Crystal record: TeP2O6Cl2 (P-3)

TeP2O6Cl2 was modelled from TeP2O6F2 (P-3) by replacing F by Cl.

VASP relaxed the cell in HSE06+D3, with PBE PAW potentials (O, P, Cl, Te_GW), a 520 eV cutoff, Gaussian smearing of 0.02 eV, 25% exact exchange screened at 0.2 1/Å, and energies, forces and stresses corrected to twice the k-points along each axis by r2SCAN's change. A copy was also relaxed with r2SCAN+D3(BJ) (VASP).

Computing times, on virtual CPUs of a shared Intel Xeon server
Method | k-points | One run
HSE06+D3 (VASP) | 4×4×3 | 5.5 min on 16 CPUs
r2SCAN+D3(BJ) (VASP) | 6×6×4 | 5.3 min on 2 CPUs
r2SCAN+rVV10 (VASP) | 6×6×4 | 7 min on 16 CPUs
DD-PBE0 (VASP) | 4×4×2 | 2.8 min on 12 CPUs
HSE06+BSE (VASP) | 5×5×3 | 16 min on 16 CPUs
One run is the wall time to compute the 11-atom cell from scratch, at fixed geometry with those k-points, plus any analysis of its bands, orbitals and charges, which differs between methods. One run of DD-PBE0 (VASP) leaves out the run for its permittivity. Semilocal runs correct the energies, forces and stresses of HSE06+D3 (VASP) for a coarse k-mesh, and a single run's time leaves them out. The time of a method with +BSE in its name includes its semilocal bands and screening, but not the run whose gap it borrows.

The cell's proportions changed by 41% as it relaxed. Spin-orbit coupling is left out of the properties listed below, though the crystal holds Te. The formation energy's elemental references include orthorhombic P. HSE06+D3 (VASP): In tests on layered crystals, this functional mostly had a layer's own lattice within 1%, but put the layers 2 to 3% too far apart. The HSE06+D3 k-mesh is coarse, which can put its gap about 0.05 eV off.

The crystal is trigonal (P-3). Its primitive cell in fractional coordinates:
a, b, c = 5.148, 5.148, 9.618 Å; α, β, γ = 90°, 90°, 120°
O 0.0734 0.3658 0.1311
O 0.9266 0.6342 0.8689
O 0.6342 0.7076 0.1311
O 0.3658 0.2924 0.8689
O 0.2924 0.9266 0.1311
O 0.7076 0.0734 0.8689
Cl 0.3333 0.6667 0.3825
Cl 0.6667 0.3333 0.6175
P 0.3333 0.6667 0.1763
P 0.6667 0.3333 0.8237
Te 0 0 0

Band gap (eV): HSE06+D3 gives 4.95, r2SCAN+D3(BJ) gives 4.10
Formation energy (eV/atom): r2SCAN+D3(BJ) gives −1.691
Volume per atom (Å³): HSE06+D3 gives 20.07, r2SCAN+D3(BJ) gives 19.34

In HSE06+D3 the gap is indirect. The hybrid DD-PBE0 in the program VASP disagrees on the band gap, giving 6.37 eV. Excitons were added by the Bethe-Salpeter equation (HSE06+BSE, in VASP), on PBEsol bands moved rigidly to the gap of HSE06+D3. In tests, such excitons' binding energies lay up to 35% above those of published calculations. The ions are held still. In a polar crystal their screening weakens the real binding, at times severalfold if it is well under 1 eV. The equation's k-mesh and limited bands can put its refractive index 5% off, or 10% near the absorption edge. HSE06's gap is often 1 to 3 eV too narrow in a wide-gap crystal, and about 1 eV in a thin film, which puts the excitons too low by as much, and an index up to 15% too high. In HSE06+BSE, the lowest direct exciton's binding energy is 1.16 eV, the lowest bright exciton's energy is 3.93 eV and the mean refractive index at 589 nm is 1.92. The binding energy counts from the smallest direct gap, and that exciton is bright.

At 0 K, the machine-learned potential SevenNet-0+D3(BJ) finds it unstable, with imaginary vibration at the zone centre (down to 47i cm⁻¹).